Crystal record: Pb2BeZnSe4 (Pmmm)

This crystal was built from Pb2CdZnSe4 (Pmmm; itself made from PbCdTe2 by substitution) by replacing Cd by Be.

How was it computed?
The geometry is from r2SCAN (VASP, 450 eV cutoff) under symmetry constraints. Single-point runs followed with the hybrid HSE06 (VASP). Values from PBEsol (VASP) and the machine-learned potential MACE-MPA-0 follow a separate relaxation.

Computing times, on virtual CPUs of a shared Intel Xeon server
Method | k-points | One run
r2SCAN (VASP) | 10×7×5 | not given
r2SCAN (GPAW) | 10×7×5 | 3.2 min on 8 CPUs
PBEsol (VASP) | 10×7×5 | not given
revTPSS (VASP) | 10×7×5 | not given
HSE06 (VASP) | 8×6×4 | not given
MACE-MPA-0 | n/a | under 1 s on 1 CPU
One run is the wall time to compute the 8-atom cell from scratch, at fixed geometry with those k-points, plus any analysis of its bands, orbitals and charges, which differs between methods. HSE06 (VASP) takes its exact exchange from every second k-point along each axis.

A machine-learned potential finds that this structure, once disturbed, distorts and gains at least 299 meV per atom. HSE06 tends to make a metal's bands too wide and its moments too large, so a GGA is often nearer to measurement. The density of states is a broadened average over interpolated bands, and can be 20% or more from the value at the Fermi level itself.

Where are the atoms?
data_Pb2BeZnSe4
_symmetry_space_group_name_H-M 'Pmmm'
_symmetry_Int_Tables_number 47
_cell_length_a 3.981
_cell_length_b 5.684
_cell_length_c 8.539
_cell_angle_alpha 90
_cell_angle_beta 90
_cell_angle_gamma 90
loop_
_atom_site_label
_atom_site_fract_x
_atom_site_fract_y
_atom_site_fract_z
Zn1 0 0 0
Se1 0 0.5 0
Se2 0.5 0 0.3035
Se3 0 0.5 0.5
Be1 0 0 0.5
Pb1 0.5 0.5 0.2551

What does the calculation predict?
Property | r2SCAN | HSE06 | PBEsol | MACE-MPA-0
Formation energy (eV/atom) | −0.275 | n/a | −0.200 | −0.206
Volume per atom (Å³) | 24.15 | n/a | 23.43 | 25.02
Density of states at E_F (states/eV per atom) | 0.25 | 0.17 | 0.27 | n/a

It has no band gap in r2SCAN, and the states at the Fermi level are mainly Se p and Pb s. It has none in HSE06 either. VdW-DF2 in the program VASP disagrees on the volume per atom, giving 27.84 Å³.

What is known of its stability?
At 0 K, MACE-MPA-0 finds it unstable, with imaginary vibration at the zone centre (down to 307i cm⁻¹).